Relaxed structures: PbTiO3

In PbTiO3, one Pb atom in 8 was replaced by Ge, Sn or Sb. All runs used one cell of 40 atoms, in which the atoms and the lattice relaxed.

Ge substituting for Pb in PbTiO3 (P4mm), 1 in 8, relaxed in r2SCAN (our DFT code):
{"group": "I4mm", "cell": {"a": 10.806, "c": 9.105}, "sites": [["Ge", "2a", 0, 0, 0.9324], ["O", "8c", 0.1194, 0.1194, 0.819], ["O", "8c", 0.1254, 0.1254, 0.3132], ["O", "8d", 0, 0.251, 0.5714], ["O", "8d", 0, 0.2573, 0.0685], ["O", "16e", 0.1261, 0.3735, 0.8133], ["Pb", "2a", 0, 0, 0.4834], ["Pb", "4b", 0, 0.5, 0.4892], ["Pb", "8c", 0.2477, 0.2477, 0.9887], ["Ti", "8d", 0, 0.2479, 0.2581], ["Ti", "8d", 0, 0.2534, 0.7622]]}

Ge substituting for Pb in PbTiO3 (P4mm), 1 in 8, relaxed in PBEsol (our DFT code):
{"group": "I4mm", "cell": {"a": 10.817, "c": 8.807}, "sites": [["Ge", "2a", 0, 0, 0.0613], ["O", "8c", 0.1197, 0.1197, 0.181], ["O", "8c", 0.1255, 0.1255, 0.6882], ["O", "8d", 0, 0.2499, 0.433], ["O", "8d", 0, 0.2563, 0.9379], ["O", "16e", 0.1261, 0.3737, 0.6884], ["Pb", "2a", 0, 0, 0.5105], ["Pb", "4b", 0, 0.5, 0.0059], ["Pb", "8c", 0.2487, 0.2487, 0.0061], ["Ti", "8d", 0, 0.2476, 0.7405], ["Ti", "8d", 0, 0.2531, 0.2344]]}

Ge substituting for Pb in PbTiO3 (P4mm), 1 in 8, relaxed in r2SCAN+rVV10 (our DFT code):
{"group": "I4mm", "cell": {"a": 10.886, "c": 8.595}, "sites": [["Ge", "2a", 0, 0, 0.0603], ["O", "8c", 0.1191, 0.1191, 0.1815], ["O", "8c", 0.1255, 0.1255, 0.6892], ["O", "8d", 0, 0.2496, 0.4364], ["O", "8d", 0, 0.2567, 0.9414], ["O", "16e", 0.1263, 0.3736, 0.6895], ["Pb", "2a", 0, 0, 0.5071], ["Pb", "4b", 0, 0.5, 0.0021], ["Pb", "8c", 0.249, 0.249, 0.0024], ["Ti", "8d", 0, 0.2472, 0.7389], ["Ti", "8d", 0, 0.2532, 0.2321]]}

Ge substituting for Pb in PbTiO3 (P4mm), 1 in 8, relaxed in LDA (CP2K) (doubtful: it relaxed to a cell whose proportions differ from the given one's by over 8%):
{"group": "I4mm", "cell": {"a": 10.831, "c": 8.284}, "sites": [["Ge", "2a", 0, 0, 0.0533], ["O", "8c", 0.1194, 0.1194, 0.1817], ["O", "8c", 0.1255, 0.1255, 0.6894], ["O", "8d", 0, 0.2496, 0.4421], ["O", "8d", 0, 0.2559, 0.9457], ["O", "16e", 0.1263, 0.3737, 0.6902], ["Pb", "2a", 0, 0, 0.5056], ["Pb", "4b", 0, 0.5, 0.4997], ["Pb", "8c", 0.2489, 0.2489, 0.0001], ["Ti", "8d", 0, 0.2474, 0.735], ["Ti", "8d", 0, 0.2527, 0.2297]]}

Sn substituting for Pb in PbTiO3 (P4mm), 1 in 8, relaxed in r2SCAN (our DFT code):
{"group": "I4mm", "cell": {"a": 10.842, "c": 9.056}, "sites": [["O", "8c", 0.1225, 0.1225, 0.8176], ["O", "8c", 0.1255, 0.1255, 0.3126], ["O", "8d", 0, 0.2503, 0.5703], ["O", "8d", 0, 0.256, 0.0671], ["O", "16e", 0.1255, 0.3744, 0.3127], ["Pb", "2a", 0, 0, 0.4832], ["Pb", "4b", 0, 0.5, 0.4882], ["Pb", "8c", 0.2498, 0.2498, 0.9872], ["Sn", "2a", 0, 0, 0.962], ["Ti", "8d", 0, 0.249, 0.2583], ["Ti", "8d", 0, 0.2524, 0.7622]]}

Sn substituting for Pb in PbTiO3 (P4mm), 1 in 8, relaxed in PBEsol (our DFT code):
{"group": "I4mm", "cell": {"a": 10.861, "c": 8.718}, "sites": [["O", "8c", 0.1228, 0.1228, 0.1842], ["O", "8c", 0.1255, 0.1255, 0.6886], ["O", "8d", 0, 0.2498, 0.4358], ["O", "8d", 0, 0.254, 0.9391], ["O", "16e", 0.1253, 0.3743, 0.6891], ["Pb", "2a", 0, 0, 0.5093], ["Pb", "4b", 0, 0.5, 0.0062], ["Pb", "8c", 0.25, 0.25, 0.0066], ["Sn", "2a", 0, 0, 0.0297], ["Ti", "8d", 0, 0.2488, 0.7387], ["Ti", "8d", 0, 0.252, 0.2348]]}

Sn substituting for Pb in PbTiO3 (P4mm), 1 in 8, relaxed in r2SCAN+rVV10 (our DFT code):
{"group": "I4mm", "cell": {"a": 10.917, "c": 8.568}, "sites": [["O", "8c", 0.1224, 0.1224, 0.8153], ["O", "8c", 0.1257, 0.1257, 0.3111], ["O", "8d", 0, 0.25, 0.5617], ["O", "8d", 0, 0.2547, 0.0586], ["O", "16e", 0.1254, 0.3743, 0.3101], ["Pb", "2a", 0, 0, 0.493], ["Pb", "4b", 0, 0.5, 0.4968], ["Pb", "8c", 0.25, 0.25, 0.9961], ["Sn", "2a", 0, 0, 0.9691], ["Ti", "8d", 0, 0.2485, 0.2627], ["Ti", "8d", 0, 0.2524, 0.7666]]}

Sn substituting for Pb in PbTiO3 (P4mm), 1 in 8, relaxed in LDA (CP2K) (doubtful: it relaxed to a cell whose proportions differ from the given one's by over 8%):
{"group": "I4mm", "cell": {"a": 10.865, "c": 8.247}, "sites": [["O", "8c", 0.123, 0.123, 0.1866], ["O", "8c", 0.1255, 0.1255, 0.6891], ["O", "8d", 0, 0.2503, 0.4445], ["O", "8d", 0, 0.2529, 0.9456], ["O", "16e", 0.1253, 0.3746, 0.6905], ["Pb", "2a", 0, 0, 0.5041], ["Pb", "4b", 0, 0.5, 0.0008], ["Pb", "8c", 0.2497, 0.2497, 0.0015], ["Sn", "2a", 0, 0, 0.0212], ["Ti", "8d", 0, 0.2489, 0.7327], ["Ti", "8d", 0, 0.2518, 0.231]]}

Sb substituting for Pb in PbTiO3 (P4mm), 1 in 8, spin-polarized, relaxed in r2SCAN (our DFT code):
{"group": "I4mm", "cell": {"a": 10.923, "c": 8.814}, "sites": [["O", "8c", 0.1182, 0.1182, 0.1777], ["O", "8c", 0.125, 0.125, 0.6882], ["O", "8d", 0, 0.2512, 0.4324], ["O", "8d", 0, 0.2541, 0.9391], ["O", "16e", 0.1264, 0.3734, 0.689], ["Pb", "2a", 0, 0, 0.5145], ["Pb", "4b", 0, 0.5, 0.0078], ["Pb", "8c", 0.2485, 0.2485, 0.5076], ["Sb", "2a", 0, 0, 0.0556], ["Ti", "8d", 0, 0.2472, 0.7409], ["Ti", "8d", 0, 0.2569, 0.2336]]}

Sb substituting for Pb in PbTiO3 (P4mm), 1 in 8, spin-polarized, relaxed in PBEsol (our DFT code):
{"group": "I4mm", "cell": {"a": 10.967, "c": 8.407}, "sites": [["O", "8c", 0.1182, 0.1182, 0.1804], ["O", "8c", 0.1252, 0.1252, 0.6902], ["O", "8d", 0, 0.2506, 0.4411], ["O", "8d", 0, 0.2529, 0.9452], ["O", "16e", 0.1264, 0.3735, 0.1918], ["Pb", "2a", 0, 0, 0.5059], ["Pb", "4b", 0, 0.5, 0.4998], ["Pb", "8c", 0.2497, 0.2497, 0.4995], ["Sb", "2a", 0, 0, 0.0491], ["Ti", "8d", 0, 0.2467, 0.7348], ["Ti", "8d", 0, 0.2569, 0.2303]]}

Sb substituting for Pb in PbTiO3 (P4mm), 1 in 8, spin-polarized, relaxed in r2SCAN+rVV10 (our DFT code) (doubtful):
{"group": "I4mm", "cell": {"a": 11.003, "c": 8.358}, "sites": [["O", "8c", 0.1176, 0.1176, 0.1806], ["O", "8c", 0.1253, 0.1253, 0.6902], ["O", "8d", 0, 0.2508, 0.442], ["O", "8d", 0, 0.2539, 0.946], ["O", "16e", 0.1263, 0.3732, 0.1919], ["Pb", "2a", 0, 0, 0.506], ["Pb", "4b", 0, 0.5, 0.4984], ["Pb", "8c", 0.2495, 0.2495, 0.4986], ["Sb", "2a", 0, 0, 0.0513], ["Ti", "8d", 0, 0.2465, 0.7344], ["Ti", "8d", 0, 0.2573, 0.2296]]}

Sb substituting for Pb in PbTiO3 (P4mm), 1 in 8, spin-polarized, relaxed in LDA (CP2K) (doubtful: it relaxed to a cell whose proportions differ from the given one's by over 8%):
{"group": "I4mm", "cell": {"a": 10.918, "c": 8.137}, "sites": [["O", "8c", 0.1191, 0.1191, 0.8185], ["O", "8c", 0.1252, 0.1252, 0.3098], ["O", "8d", 0, 0.2506, 0.5536], ["O", "8d", 0, 0.252, 0.0516], ["O", "16e", 0.1262, 0.3736, 0.808], ["Pb", "2a", 0, 0, 0.4952], ["Pb", "4b", 0, 0.5, 0.0017], ["Pb", "8c", 0.2499, 0.2499, 0.0016], ["Sb", "2a", 0, 0, 0.9593], ["Ti", "8d", 0, 0.247, 0.2692], ["Ti", "8d", 0, 0.2563, 0.7714]]}
